Relaxed structures: ScN

Biaxial strain was applied to ScN in the (0001) plane. Positive strain is tensile. The atoms and the rest of the lattice relaxed, so that the only stress is the imposed one.

ScN (P63/mmc), -1.5% biaxial strain in the (0001) plane, relaxed in LDA (ABINIT):
{"group": "P6_3/mmc", "cell": {"a": 3.605, "c": 4.446}, "sites": [["N", "2c", "1/3", "2/3", 0.25], ["Sc", "2d", "1/3", "2/3", 0.75]]}

ScN (P63/mmc), -0.75% biaxial strain in the (0001) plane, relaxed in LDA (ABINIT):
{"group": "P6_3/mmc", "cell": {"a": 3.632, "c": 4.43}, "sites": [["N", "2c", "1/3", "2/3", 0.25], ["Sc", "2d", "1/3", "2/3", 0.75]]}

ScN (P63/mmc), +0.75% biaxial strain in the (0001) plane, relaxed in LDA (ABINIT):
{"group": "P6_3/mmc", "cell": {"a": 3.687, "c": 4.4}, "sites": [["N", "2c", "1/3", "2/3", 0.25], ["Sc", "2d", "1/3", "2/3", 0.75]]}

ScN (P63/mmc), +1.5% biaxial strain in the (0001) plane, relaxed in LDA (ABINIT):
{"group": "P6_3/mmc", "cell": {"a": 3.715, "c": 4.386}, "sites": [["N", "2c", "1/3", "2/3", 0.25], ["Sc", "2d", "1/3", "2/3", 0.75]]}

ScN (P63/mmc), +1.5% biaxial strain in the (0001) plane, other dimensions held, relaxed in LDA (ABINIT):
{"group": "P6_3/mmc", "cell": {"a": 3.715, "c": 4.415}, "sites": [["N", "2c", "1/3", "2/3", 0.25], ["Sc", "2d", "1/3", "2/3", 0.75]]}
